BaMgW2O8 (I-4m2)

This crystal was derived from BaSrMo2O8 (I-4m2) by replacing Mo by W, then replacing Sr by Mg.

Our DFT code relaxed the cell in HSE06, with our DFT code's soft PAW datasets, plane waves to 420 eV, Gaussian smearing of 0.02 eV. A copy was also relaxed with r2SCAN (our DFT code) and the machine-learned potential PET-OMAD-S.

Computing times, on virtual CPUs of a shared AMD EPYC server
Method | k-points | One run
HSE06 (our DFT code) | 5×5×5 | 46 s on 4 CPUs
r2SCAN (our DFT code) | 5×5×5 | 45 s on 1 CPU
r2SCAN+rVV10 (our DFT code) | 5×5×5 | 25 s on 1 CPU
DSH (our DFT code) | 3×3×3 | 84 s on 1 CPU
HSE06+BSE (VASP) | 4×4×4 | not given
PET-OMAD-S | n/a | under 1 s on 1 CPU
One run is the wall time to compute the 12-atom cell from scratch, at fixed geometry with those k-points, plus any analysis of its bands, orbitals and charges, which differs between methods. One run of DSH (our DFT code) leaves out the run for its permittivity. The time of a method with +BSE in its name includes its semilocal bands and screening, but not the run whose gap it borrows.

A machine-learned potential finds that this structure, once disturbed, distorts and gains at least 116 meV per atom. Spin-orbit coupling is left out of the properties listed below, though the crystal holds W.

data_BaMgW2O8
_symmetry_space_group_name_H-M 'I-4m2'
_symmetry_Int_Tables_number 119
_cell_length_a 7.578
_cell_length_b 7.578
_cell_length_c 6.845
_cell_angle_alpha 90
_cell_angle_beta 90
_cell_angle_gamma 90
loop_
_atom_site_label
_atom_site_fract_x
_atom_site_fract_y
_atom_site_fract_z
O1 0.1921 0 0.3494
O2 0 0.3228 0.0832
Mg1 0.5 0 0.25
W1 0 0 0.5
W2 0 0.5 0.25
Ba1 0 0 0

Band gap (eV): HSE06 gives 5.52, r2SCAN gives 4.54
Formation energy (eV/atom): HSE06 gives −2.348, r2SCAN gives −2.520
Volume per atom (Å³): HSE06 gives 16.38, r2SCAN gives 16.28, PET-OMAD-S gives 16.15
Harmonic-mean electron mass (m_e): r2SCAN gives 0.929
Highest TO phonon at Γ (cm⁻¹): HSE06 gives 1025, r2SCAN gives 1008, PET-OMAD-S gives 989

In HSE06 the gap is indirect. The hybrid DSH in our DFT code disagrees on the band gap, giving 7.45 eV. Excitons were added by the Bethe-Salpeter equation (HSE06+BSE, in VASP), on PBEsol bands moved rigidly to the gap of HSE06. In tests, such excitons' binding energies lay up to 35% above those of published calculations. The ions are held still. In a polar crystal their screening weakens the real binding, at times severalfold if it is well under 1 eV. The equation's k-mesh and limited bands can put its refractive index 5% off, or 10% near the absorption edge. HSE06's gap is often 1 to 3 eV too narrow in a wide-gap crystal, and about 1 eV in a thin film, which puts the excitons too low by as much, and an index up to 15% too high. In HSE06+BSE, the lowest direct exciton's binding energy is 1.61 eV, the lowest bright exciton's energy is 4.22 eV and the mean refractive index at 589 nm is 1.88. The binding energy counts from the smallest direct gap, and that exciton is dark or weak.

At 0 K, HSE06 finds it unstable, with imaginary vibration at the zone centre (down to 180i cm⁻¹).